Relaxed structures: Pd4SiGe3

In Pd4SiGe3, a fraction x of the Pd atoms was replaced by Pt. Every composition used one cell of 8 atoms with 4 of these sites, and the atoms and the lattice relaxed.

Pd4SiGe3 (I4mm), relaxed in r2SCAN (VASP):
{"group": "I4mm", "cell": {"a": 4.915, "c": 10.174}, "sites": [["Ge", "2a", 0, 0, 0.4181], ["Ge", "4b", 0, 0.5, 0.0817], ["Pd", "2a", 0, 0, 0.1631], ["Pd", "2a", 0, 0, 0.6741], ["Pd", "4b", 0, 0.5, 0.3328], ["Si", "2a", 0, 0, 0.9158]]}

Pd3PtSiGe3 (Imm2), relaxed in PBE (VASP):
{"group": "Imm2", "cell": {"a": 4.937, "b": 4.96, "c": 10.328}, "sites": [["Ge", "2a", 0, 0, 0.082], ["Ge", "2a", 0, 0, 0.5831], ["Ge", "2b", 0, 0.5, 0.4174], ["Pd", "2a", 0, 0, 0.8325], ["Pd", "2b", 0, 0.5, 0.1626], ["Pd", "2b", 0, 0.5, 0.674], ["Pt", "2a", 0, 0, 0.3344], ["Si", "2b", 0, 0.5, 0.9141]]}

Pd2Pt2SiGe3 (I4mm), relaxed in PBE (VASP):
{"group": "I4mm", "cell": {"a": 4.991, "c": 10.22}, "sites": [["Ge", "2a", 0, 0, 0.4169], ["Ge", "4b", 0, 0.5, 0.0832], ["Pd", "4b", 0, 0.5, 0.334], ["Pt", "2a", 0, 0, 0.1597], ["Pt", "2a", 0, 0, 0.6749], ["Si", "2a", 0, 0, 0.9142]]}

PdPt3SiGe3 (I4mm), relaxed in PBE (VASP):
{"group": "I4mm", "cell": {"a": 4.998, "c": 10.228}, "sites": [["Ge", "2a", 0, 0, 0.4162], ["Ge", "4b", 0, 0.5, 0.0844], ["Pd", "2a", 0, 0, 0.6729], ["Pt", "2a", 0, 0, 0.1572], ["Pt", "4b", 0, 0.5, 0.3362], ["Si", "2a", 0, 0, 0.9125]]}

Pt4SiGe3 (I4mm), relaxed in r2SCAN (VASP):
{"group": "I4mm", "cell": {"a": 4.997, "c": 10.048}, "sites": [["Ge", "2a", 0, 0, 0.4144], ["Ge", "4b", 0, 0.5, 0.086], ["Pt", "2a", 0, 0, 0.1553], ["Pt", "2a", 0, 0, 0.6692], ["Pt", "4b", 0, 0.5, 0.3386], ["Si", "2a", 0, 0, 0.9119]]}
